Relaxed structures: YB6

One point defect at a time was put into YB6: B vacancy; Y vacancy; C interstitial. The perfect cell has 28 atoms. Its lattice was held, and the atoms relaxed.

A neutral B vacancy in YB6 (Pm-3m), 28-atom cell, relaxed in r2SCAN (VASP):
{"group": "I4mm", "cell": {"a": 8.18, "c": 8.18}, "sites": [["B", "2a", 0, 0, 0.3437], ["B", "2a", 0, 0, 0.6529], ["B", "2a", 0, 0, 0.8594], ["B", "4b", 0, 0.5, 0.1483], ["B", "4b", 0, 0.5, 0.3482], ["B", "8d", 0, 0.1496, 0.0097], ["B", "8d", 0, 0.1499, 0.4983], ["B", "8d", 0, 0.3479, 0.9983], ["B", "8d", 0, 0.3501, 0.4985], ["Y", "8c", 0.2415, 0.2415, 0.2454]]}

A neutral B vacancy in YB6 (Pm-3m), 28-atom cell, relaxed in PBE (VASP):
{"group": "I4mm", "cell": {"a": 8.196, "c": 8.196}, "sites": [["B", "2a", 0, 0, 0.3427], ["B", "2a", 0, 0, 0.6528], ["B", "2a", 0, 0, 0.8595], ["B", "4b", 0, 0.5, 0.1486], ["B", "4b", 0, 0.5, 0.3484], ["B", "8d", 0, 0.1496, 0.0101], ["B", "8d", 0, 0.1499, 0.4979], ["B", "8d", 0, 0.3479, 0.9987], ["B", "8d", 0, 0.35, 0.4985], ["Y", "8c", 0.2402, 0.2402, 0.2451]]}

A neutral Y vacancy in YB6 (Pm-3m), 28-atom cell, relaxed in PBE (VASP):
{"group": "Im-3m", "cell": {"a": 8.196}, "sites": [["B", "48k", 0.1, 0.249, 0.249], ["Y", "6b", 0, 0, 0.5]]}

A neutral C interstitial in YB6 (Pm-3m), 28-atom cell, relaxed in r2SCAN (VASP):
29
Lattice="4.09 4.09 4.09 -4.09 4.09 -4.09 -4.09 4.09 4.09" pbc="T T T"
B -2.249 4.914 -2.248
B -2.076 3.284 -2.075
B -5.021 6.208 -1.845
B -3.423 6.252 -1.831
B -2.067 6.054 -0.868
B -2.025 2.119 -0.774
Y -0.15 7.841 -0.149
Y 0.2 3.775 0.201
C 0.819 1.505 0.82
B -2.018 6.05 0.752
B -2.072 2.087 0.87
B -0.754 6.068 1.896
B -1.967 7.357 1.946
B -3.221 6.177 2.019
B -2.013 8.996 2.016
B -4.959 10.144 2.024
B -2.144 3.267 2.124
B 2.087 3.296 2.088
B -2.075 4.906 2.078
B 2.134 4.923 2.135
B 0.856 6.085 2.053
B -4.865 6.209 2.065
B -3.339 10.14 2.073
B -1.846 6.208 3.16
B -2.195 10.158 3.337
Y 0.103 4.124 4.012
Y -0.079 8.214 4.194
B -1.832 6.252 4.758
B -2.038 10.174 4.947

A neutral C interstitial in YB6 (Pm-3m), 28-atom cell, relaxed in PBE (VASP):
29
Lattice="4.0979 4.0979 4.0979 -4.0979 4.0979 -4.0979 -4.0979 4.0979 4.0979" pbc="T T T"
B -2.257 4.922 -2.256
B -2.084 3.29 -2.084
B -5.03 6.226 -1.856
B -3.428 6.268 -1.835
B -2.071 6.06 -0.869
B -2.03 2.128 -0.778
Y -0.147 7.835 -0.146
Y 0.207 3.78 0.207
C 0.816 1.506 0.817
B -2.027 6.058 0.754
B -2.074 2.098 0.868
B -0.759 6.075 1.901
B -1.967 7.373 1.943
B -3.23 6.196 2.025
B -2.014 9.014 2.014
B -4.968 10.158 2.028
B -2.156 3.275 2.132
B 2.096 3.301 2.097
B -2.085 4.916 2.085
B 2.141 4.932 2.142
B 0.855 6.092 2.056
B -4.877 6.226 2.069
B -3.345 10.156 2.071
B -1.857 6.226 3.167
B -2.198 10.173 3.34
Y 0.138 4.142 4.004
Y -0.095 8.239 4.237
B -1.836 6.268 4.768
B -2.042 10.19 4.954
